Relaxed structures: Zr3Pd4Si4

In Zr3Pd4Si4, every Zr atom was replaced by Ti, Nb or Hf. Each began in the structure of Zr3Pd4Si4, and the atoms and the lattice relaxed within its symmetry.

Zr3Pd4Si4 (Immm), relaxed in PBEsol:
{"group": "Immm", "cell": {"a": 3.964, "b": 6.738, "c": 13.049}, "sites": [["Pd", "8l", 0, 0.2971, 0.3258], ["Si", "4h", 0, 0.1868, 0.5], ["Si", "4i", 0, 0, 0.2144], ["Zr", "2a", 0, 0, 0], ["Zr", "4j", 0, 0.5, 0.1213]]}

Zr3Pd4Si4 (Immm), relaxed in r2SCAN+rVV10:
{"group": "Immm", "cell": {"a": 3.981, "b": 6.761, "c": 13.093}, "sites": [["Pd", "8l", 0, 0.2966, 0.3257], ["Si", "4h", 0, 0.1861, 0.5], ["Si", "4i", 0, 0, 0.2138], ["Zr", "2a", 0, 0, 0], ["Zr", "4j", 0, 0.5, 0.1219]]}

Zr3Pd4Si4 (Immm), relaxed in HSE12:
{"group": "Immm", "cell": {"a": 3.978, "b": 6.754, "c": 13.075}, "sites": [["Pd", "8l", 0, 0.2963, 0.3256], ["Si", "4h", 0, 0.1857, 0.5], ["Si", "4i", 0, 0, 0.2138], ["Zr", "2a", 0, 0, 0], ["Zr", "4j", 0, 0.5, 0.122]]}

Zr3Pd4Si4 (Immm), relaxed in HSE06:
{"group": "Immm", "cell": {"a": 3.982, "b": 6.762, "c": 13.093}, "sites": [["Pd", "8l", 0, 0.2964, 0.3257], ["Si", "4h", 0, 0.1858, 0.5], ["Si", "4i", 0, 0, 0.2139], ["Zr", "2a", 0, 0, 0], ["Zr", "4j", 0, 0.5, 0.1218]]}

Ti3Pd4Si4 (Immm), relaxed in PBEsol:
{"group": "Immm", "cell": {"a": 3.83, "b": 6.713, "c": 12.617}, "sites": [["Pd", "8l", 0, 0.2966, 0.327], ["Si", "4h", 0, 0.1817, 0.5], ["Si", "4i", 0, 0, 0.2161], ["Ti", "2a", 0, 0, 0], ["Ti", "4j", 0, 0.5, 0.1163]]}

Ti3Pd4Si4 (Immm), relaxed in r2SCAN+rVV10:
{"group": "Immm", "cell": {"a": 3.843, "b": 6.733, "c": 12.634}, "sites": [["Pd", "8l", 0, 0.2958, 0.3268], ["Si", "4h", 0, 0.1808, 0.5], ["Si", "4i", 0, 0, 0.2146], ["Ti", "2a", 0, 0, 0], ["Ti", "4j", 0, 0.5, 0.1175]]}

Ti3Pd4Si4 (Immm), relaxed in HSE12:
{"group": "Immm", "cell": {"a": 3.847, "b": 6.719, "c": 12.572}, "sites": [["Pd", "8l", 0, 0.2949, 0.3263], ["Si", "4h", 0, 0.1798, 0.5], ["Si", "4i", 0, 0, 0.2126], ["Ti", "2a", 0, 0, 0], ["Ti", "4j", 0, 0.5, 0.1172]]}

Ti3Pd4Si4 (Immm), relaxed in HSE06:
{"group": "Immm", "cell": {"a": 3.851, "b": 6.727, "c": 12.604}, "sites": [["Pd", "8l", 0, 0.295, 0.3265], ["Si", "4h", 0, 0.1803, 0.5], ["Si", "4i", 0, 0, 0.2131], ["Ti", "2a", 0, 0, 0], ["Ti", "4j", 0, 0.5, 0.1172]]}

Nb3Pd4Si4 (Immm), relaxed in PBEsol:
{"group": "Immm", "cell": {"a": 3.87, "b": 6.702, "c": 12.721}, "sites": [["Nb", "2a", 0, 0, 0], ["Nb", "4j", 0, 0.5, 0.1066], ["Pd", "8l", 0, 0.2966, 0.3257], ["Si", "4h", 0, 0.1949, 0.5], ["Si", "4i", 0, 0, 0.2152]]}

Nb3Pd4Si4 (Immm), relaxed in r2SCAN+rVV10:
{"group": "Immm", "cell": {"a": 3.866, "b": 6.738, "c": 12.781}, "sites": [["Nb", "2a", 0, 0, 0], ["Nb", "4j", 0, 0.5, 0.105], ["Pd", "8l", 0, 0.2961, 0.3256], ["Si", "4h", 0, 0.1991, 0.5], ["Si", "4i", 0, 0, 0.2158]]}

Nb3Pd4Si4 (Immm), relaxed in HSE06:
{"group": "Immm", "cell": {"a": 3.827, "b": 6.775, "c": 12.846}, "sites": [["Nb", "2a", 0, 0, 0], ["Nb", "4j", 0, 0.5, 0.1019], ["Pd", "8l", 0, 0.296, 0.3258], ["Si", "4h", 0, 0.207, 0.5], ["Si", "4i", 0, 0, 0.2183]]}

Hf3Pd4Si4 (Immm), relaxed in r2SCAN+rVV10:
{"group": "Immm", "cell": {"a": 3.954, "b": 6.735, "c": 12.995}, "sites": [["Hf", "2a", 0, 0, 0], ["Hf", "4j", 0, 0.5, 0.121], ["Pd", "8l", 0, 0.296, 0.3261], ["Si", "4h", 0, 0.1866, 0.5], ["Si", "4i", 0, 0, 0.2141]]}

Hf3Pd4Si4 (Immm), relaxed in HSE12:
{"group": "Immm", "cell": {"a": 3.964, "b": 6.733, "c": 13.019}, "sites": [["Hf", "2a", 0, 0, 0], ["Hf", "4j", 0, 0.5, 0.1214], ["Pd", "8l", 0, 0.2959, 0.326], ["Si", "4h", 0, 0.1862, 0.5], ["Si", "4i", 0, 0, 0.2142]]}

Hf3Pd4Si4 (Immm), relaxed in HSE06:
{"group": "Immm", "cell": {"a": 3.967, "b": 6.742, "c": 13.034}, "sites": [["Hf", "2a", 0, 0, 0], ["Hf", "4j", 0, 0.5, 0.1212], ["Pd", "8l", 0, 0.296, 0.3261], ["Si", "4h", 0, 0.1864, 0.5], ["Si", "4i", 0, 0, 0.2143]]}

Nb3Pd4Si4 (Immm), held on the lattice of Zr3Pd4Si4, relaxed in r2SCAN:
{"group": "Immm", "cell": {"a": 3.991, "b": 6.781, "c": 13.122}, "sites": [["Nb", "2a", 0, 0, 0], ["Nb", "4j", 0, 0.5, 0.1016], ["Pd", "8l", 0, 0.2939, 0.3256], ["Si", "4h", 0, 0.2018, 0.5], ["Si", "4i", 0, 0, 0.2148]]}

Nb3Pd4Si4 (Immm), held on the lattice of Zr3Pd4Si4, relaxed in PBEsol:
{"group": "Immm", "cell": {"a": 3.965, "b": 6.737, "c": 13.047}, "sites": [["Nb", "2a", 0, 0, 0], ["Nb", "4j", 0, 0.5, 0.1031], ["Pd", "8l", 0, 0.2946, 0.3256], ["Si", "4h", 0, 0.199, 0.5], ["Si", "4i", 0, 0, 0.2148]]}

Nb3Pd4Si4 (Immm), held on the lattice of Zr3Pd4Si4, relaxed in r2SCAN+rVV10:
{"group": "Immm", "cell": {"a": 3.981, "b": 6.762, "c": 13.092}, "sites": [["Nb", "2a", 0, 0, 0], ["Nb", "4j", 0, 0.5, 0.1021], ["Pd", "8l", 0, 0.2941, 0.3255], ["Si", "4h", 0, 0.2015, 0.5], ["Si", "4i", 0, 0, 0.2148]]}

Nb3Pd4Si4 (Immm), held on the lattice of Zr3Pd4Si4, relaxed in HSE06:
{"group": "Immm", "cell": {"a": 3.983, "b": 6.761, "c": 13.09}, "sites": [["Nb", "2a", 0, 0, 0], ["Nb", "4j", 0, 0.5, 0.1005], ["Pd", "8l", 0, 0.2936, 0.3257], ["Si", "4h", 0, 0.2042, 0.5], ["Si", "4i", 0, 0, 0.2151]]}
